Relaxed structures: MgLa2WO6

In MgLa2WO6, every W atom was replaced by Ti, Cr or Mo. Each began in the structure of MgLa2WO6, and the atoms and the lattice relaxed within its symmetry.

MgLa2WO6 (R-3), relaxed in PBE (Quantum ESPRESSO):
{"group": "R-3", "cell": {"a": 5.811, "c": 13.051}, "sites": [["La", "6c", 0, 0, 0.2412], ["Mg", "3b", 0, 0, 0.5], ["O", "18f", 0.0027, 0.5789, 0.7468], ["W", "3a", 0, 0, 0]]}

MgLa2CrO6 (R-3), spin-polarized, relaxed in PBE (Quantum ESPRESSO):
{"group": "R-3", "cell": {"a": 5.574, "c": 13.376}, "sites": [["Cr", "3a", 0, 0, 0], ["La", "6c", 0, 0, 0.2493], ["Mg", "3b", 0, 0, 0.5], ["O", "18f", 0.0134, 0.5717, 0.7481]]}

MgLa2MoO6 (R-3), spin-polarized, relaxed in PBE (Quantum ESPRESSO):
{"group": "R-3", "cell": {"a": 5.715, "c": 13.567}, "sites": [["La", "6c", 0, 0, 0.2495], ["Mg", "3b", 0, 0, 0.5], ["Mo", "3a", 0, 0, 0], ["O", "18f", 0.0038, 0.5816, 0.7491]]}

MgLa2TiO6 (R-3), held on the lattice of MgLa2WO6, relaxed in PBE (Quantum ESPRESSO):
{"group": "R-3", "cell": {"a": 5.811, "c": 13.048}, "sites": [["La", "6c", 0, 0, 0.2489], ["Mg", "3b", 0, 0, 0.5], ["O", "18f", 0.0163, 0.5882, 0.7501], ["Ti", "3a", 0, 0, 0]]}
